Relaxed structures: CdZn2Se2Te

One point defect at a time was put into CdZn2Se2Te: Zn vacancy (site 3 of 4); Se vacancy (next to 1 Cd and 3 Zn). The perfect cell has 36 atoms. Its lattice was held, and the atoms relaxed.

CdZn2Se2Te (Cm), relaxed in r2SCAN:
{"group": "Cm", "cell": {"a": 13.923, "b": 4.218, "c": 12.0, "beta": 115.28}, "sites": [["Cd", "2a", 0.174, 0.5, 0.3481], ["Cd", "2a", 0.3277, 0, 0.1623], ["Se", "2a", 0.1625, 0, 0.9428], ["Se", "2a", 0.1664, 0, 0.4775], ["Se", "2a", 0.3291, 0.5, 0.7899], ["Se", "2a", 0.3434, 0.5, 0.3024], ["Te", "2a", 0.0058, 0.5, 0.1094], ["Te", "2a", 0.4949, 0, 0.6287], ["Zn", "2a", 0.1716, 0.5, 0.8357], ["Zn", "2a", 0.325, 0, 0.6753], ["Zn", "2a", 0.4997, 0.5, 0.9767], ["Zn", "2a", 0.4999, 0.5, 0.5011]]}

CdZn2Se2Te (Cm), relaxed in PBEsol:
{"group": "Cm", "cell": {"a": 13.827, "b": 4.189, "c": 11.899, "beta": 115.28}, "sites": [["Cd", "2a", 0.1738, 0.5, 0.3477], ["Cd", "2a", 0.3277, 0, 0.1624], ["Se", "2a", 0.1626, 0, 0.9432], ["Se", "2a", 0.1665, 0, 0.477], ["Se", "2a", 0.3292, 0.5, 0.7898], ["Se", "2a", 0.343, 0.5, 0.3021], ["Te", "2a", 0.0056, 0.5, 0.1098], ["Te", "2a", 0.4952, 0, 0.6288], ["Zn", "2a", 0.1718, 0.5, 0.8361], ["Zn", "2a", 0.3252, 0, 0.6753], ["Zn", "2a", 0.4997, 0.5, 0.9771], ["Zn", "2a", 0.4999, 0.5, 0.5008]]}

A neutral Zn vacancy (site 3 of 4) in CdZn2Se2Te (Cm), 36-atom cell, relaxed in r2SCAN:
35
Lattice="6.9616 -6.3275 -0.0201 6.9616 6.3275 -0.0201 -5.094 0 10.8651" pbc="T T T"
Te 6.487 4.218 1.139
Te 6.5 -4.212 1.194
Te 6.5 -0.006 1.194
Cd 10.696 -2.109 1.724
Cd 3.738 0.008 1.737
Cd 10.7 2.101 1.717
Se 3.234 -2.109 3.261
Se 10.182 0 3.261
Se 3.22 2.11 3.281
Cd 7.573 -4.127 3.827
Cd 0.632 -2.109 3.761
Cd 7.573 -0.091 3.827
Se -0.111 -0.006 5.188
Se 6.85 2.115 5.168
Se 6.905 -2.109 5.328
Zn 4.506 -2.109 5.358
Zn 4.412 2.162 5.434
Zn 4.412 6.275 5.434
Te 3.689 -4.208 6.8
Te 3.689 -0.011 6.8
Te 3.553 4.218 6.836
Zn 1.058 0.005 7.376
Zn 8.02 2.104 7.356
Se 7.55 0.03 8.513
Se 0.588 2.079 8.533
Se 0.55 -2.109 8.582
Zn -1.908 -2.109 9.014
Zn 5.164 0.017 9.025
Zn -1.798 2.092 9.045
Se 4.441 -2.109 10.19
Se -2.55 0 10.227
Se 4.411 2.109 10.207
Zn 8.918 0.022 10.505
Zn 1.956 2.087 10.525
Zn 2.001 -2.109 10.586

A neutral Zn vacancy (site 3 of 4) in CdZn2Se2Te (Cm), 36-atom cell, relaxed in PBEsol:
35
Lattice="6.9135 -6.2829 -0.0172 6.9135 6.2829 -0.0172 -5.0545 0 10.7721" pbc="T T T"
Te 6.444 4.189 1.13
Te 6.452 -4.185 1.192
Te 6.452 -0.004 1.192
Cd 10.627 -2.094 1.716
Cd 3.713 0.009 1.725
Cd 10.627 2.085 1.708
Se 3.216 -2.094 3.236
Se 10.102 -0.002 3.236
Se 3.188 2.096 3.253
Cd 0.631 -2.094 3.725
Cd 7.512 -4.087 3.801
Cd 7.512 -0.101 3.801
Se -0.11 -0.006 5.141
Se 6.803 2.1 5.123
Zn 4.496 -2.094 5.315
Se 6.893 -2.094 5.336
Zn 4.376 2.158 5.396
Zn 4.376 6.219 5.396
Te 3.669 -4.176 6.744
Te 3.669 -0.013 6.744
Te 3.48 4.189 6.79
Zn 1.056 0.01 7.316
Zn 7.969 2.084 7.299
Se 7.518 -0.01 8.412
Se 0.605 2.104 8.429
Se 0.546 -2.094 8.507
Zn 5.013 4.189 8.914
Zn 5.145 0.017 8.951
Zn -1.769 2.077 8.968
Se 4.417 -2.094 10.107
Se -2.526 0.003 10.141
Se 4.388 2.091 10.124
Zn 8.855 0.027 10.415
Zn 1.942 2.068 10.432
Zn 1.989 -2.094 10.502

A neutral Se vacancy (next to 1 Cd and 3 Zn) in CdZn2Se2Te (Cm), 36-atom cell, relaxed in r2SCAN:
35
Lattice="6.9616 -6.3275 -0.0201 6.9616 6.3275 -0.0201 -5.094 0 10.8651" pbc="T T T"
Cd 10.101 -2.109 0.949
Te 6.496 -4.2 1.208
Te 6.496 -0.018 1.208
Te 6.15 4.218 1.15
Cd 3.771 0.042 1.898
Cd 10.733 2.067 1.878
Se 10.235 -0.157 3.172
Se 3.273 2.266 3.192
Se 3.146 -2.109 3.321
Cd 7.454 4.218 3.67
Cd 7.69 0.055 3.771
Cd 0.728 2.055 3.792
Se 6.868 -2.109 5.133
Se -0.116 -0.019 5.221
Se 6.845 2.128 5.201
Zn 11.343 -0.046 5.337
Zn 4.443 -2.109 5.414
Zn 4.382 2.155 5.357
Te 3.692 -4.226 6.808
Te 3.692 0.008 6.808
Te 3.717 4.218 6.876
Zn 8.036 -2.109 7.273
Zn 1.088 -4.128 7.366
Zn 1.088 -0.091 7.366
Se 7.54 0.022 8.555
Se 0.579 2.087 8.575
Se 0.709 -2.109 8.754
Zn 5.192 0.476 8.864
Zn -1.77 1.633 8.884
Zn -1.764 -2.109 9.137
Se 4.392 2.196 10.338
Se -2.569 -0.086 10.358
Zn 1.914 2.14 10.69
Zn 1.914 6.297 10.69
Zn 2.52 -2.109 10.838

A neutral Se vacancy (next to 1 Cd and 3 Zn) in CdZn2Se2Te (Cm), 36-atom cell, relaxed in PBEsol:
35
Lattice="6.9135 -6.2829 -0.0172 6.9135 6.2829 -0.0172 -5.0545 0 10.7721" pbc="T T T"
Cd 10.013 -2.094 0.9
Te 6.452 -4.164 1.2
Te 6.452 -0.024 1.2
Te 6.079 4.189 1.161
Cd 3.748 0.048 1.891
Cd 10.662 2.046 1.874
Se 10.172 -0.183 3.127
Se 3.258 2.277 3.144
Se 3.126 -2.094 3.29
Cd 7.409 4.189 3.644
Cd 7.648 0.05 3.736
Cd 0.735 2.044 3.753
Se 6.83 -2.094 5.086
Se -0.108 -0.013 5.169
Se 6.806 2.107 5.152
Zn 11.269 -0.048 5.29
Zn 4.356 2.142 5.308
Zn 4.416 -2.094 5.373
Te 3.669 -4.202 6.748
Te 3.669 0.013 6.748
Te 3.705 4.189 6.825
Zn 7.99 -2.094 7.219
Zn 1.085 -0.076 7.307
Zn 7.998 2.171 7.289
Se 7.495 0.016 8.494
Se 0.581 2.078 8.511
Se 0.722 -2.094 8.686
Zn 5.147 0.441 8.82
Zn -1.766 1.653 8.837
Zn -1.742 -2.094 9.072
Se -2.55 -0.089 10.287
Se 4.364 2.183 10.27
Zn 1.904 2.133 10.613
Zn 1.904 6.244 10.613
Zn 2.468 -2.094 10.702
